Relaxed structures: Cd3SSe2

Films of Cd3SSe2 with (010) faces were cut to different thicknesses. Each has the bulk's composition, and bare surfaces. Indices refer to the conventional cell of the ordered crystal (Imm2). On the cubic axes of the simpler crystal in which S and Se aren't told apart, (010) is of the type {110}. The in-plane lattice was held at the bulk's, and all atoms relaxed.

Cd3SSe2 (Imm2), relaxed in PBEsol (VASP):
{"group": "Imm2", "cell": {"a": 4.245, "b": 12.742, "c": 5.998}, "sites": [["Cd", "2b", 0, 0.5, 0.0142], ["Cd", "4d", 0, 0.1613, 0.9928], ["S", "2a", 0, 0, 0.7477], ["Se", "4d", 0, 0.3343, 0.7513]]}

The (010) surface of Cd3SSe2 (Imm2), 6.4 Å film, relaxed in PBEsol (VASP):
6
Lattice="5.9984 0 0 0 4.2452 0 0 0 17.2223" pbc="T T F"
Se 4.491 0 6.318
Cd 3.191 2.123 6.96
Cd 5.824 0 8.611
S 1.306 2.123 8.611
Cd 3.191 2.123 10.262
Se 4.491 0 10.904

The (010) surface of Cd3SSe2 (Imm2), 6.4 Å film, relaxed in PBE (CP2K):
6
Lattice="6.1198 0 0 0 4.3301 0 0 0 17.2223" pbc="T T F"
Se 4.577 0 6.287
Cd 3.245 2.165 6.904
Cd 5.958 0 8.611
S 1.347 2.165 8.611
Cd 3.245 2.165 10.318
Se 4.577 0 10.935

The (010) surface of Cd3SSe2 (Imm2), 12.7 Å film, relaxed in PBEsol (VASP):
12
Lattice="5.9984 0 0 0 4.2452 0 0 0 23.5939" pbc="T T F"
Se 4.526 0 6.285
Cd 3.314 2.123 7.089
Cd 5.985 0 8.456
S 1.395 2.123 8.665
Se 4.422 0 10.639
Cd 2.852 2.123 10.762
Cd 5.851 0 12.832
Se 1.423 2.123 12.955
S 4.394 0 14.929
Cd 2.986 2.123 15.138
Cd 0.314 0 16.505
Se 1.526 2.123 17.309

The (010) surface of Cd3SSe2 (Imm2), 12.7 Å film, relaxed in PBE (CP2K):
12
Lattice="6.1198 0 0 0 4.3301 0 0 0 23.5939" pbc="T T F"
Se 4.617 0 6.196
Cd 3.362 2.165 6.965
Cd 6.111 0 8.402
S 1.431 2.165 8.596
Se 4.513 0 10.626
Cd 2.914 2.165 10.736
Cd 5.974 0 12.858
Se 1.453 2.165 12.968
S 4.491 0 14.998
Cd 3.051 2.165 15.192
Cd 0.302 0 16.629
Se 1.558 2.165 17.398

The (010) surface of Cd3SSe2 (Imm2), 19.1 Å film, relaxed in PBEsol (VASP):
18
Lattice="5.9984 0 0 0 4.2452 0 0 0 29.9654" pbc="T T F"
Se 4.567 0 6.287
Cd 3.344 2.123 7.067
Cd 0.009 0 8.474
S 1.424 2.123 8.64
Se 4.466 0 10.668
Cd 2.896 2.123 10.715
Cd 5.874 0 12.899
Se 1.433 2.123 12.888
S 4.429 0 14.983
Cd 3.029 2.123 14.983
Cd 5.874 0 17.067
Se 1.433 2.123 17.077
Cd 2.896 2.123 19.25
Se 4.466 0 19.297
S 1.424 2.123 21.326
Cd 0.009 0 21.491
Cd 3.344 2.123 22.898
Se 4.567 0 23.678

The (010) surface of Cd3SSe2 (Imm2), 19.1 Å film, relaxed in PBE (CP2K):
18
Lattice="6.1198 0 0 0 4.3301 0 0 0 29.9654" pbc="T T F"
Se 4.657 0 6.138
Cd 3.393 2.165 6.887
Cd 0.013 0 8.359
S 1.46 2.165 8.516
Se 4.555 0 10.592
Cd 2.957 2.165 10.635
Se 1.464 2.165 12.849
Cd 5.998 0 12.862
S 4.521 0 14.983
Cd 3.093 2.165 14.983
Cd 5.998 0 17.104
Se 1.464 2.165 17.117
Cd 2.957 2.165 19.33
Se 4.555 0 19.373
S 1.46 2.165 21.45
Cd 0.013 0 21.607
Cd 3.393 2.165 23.078
Se 4.657 0 23.827
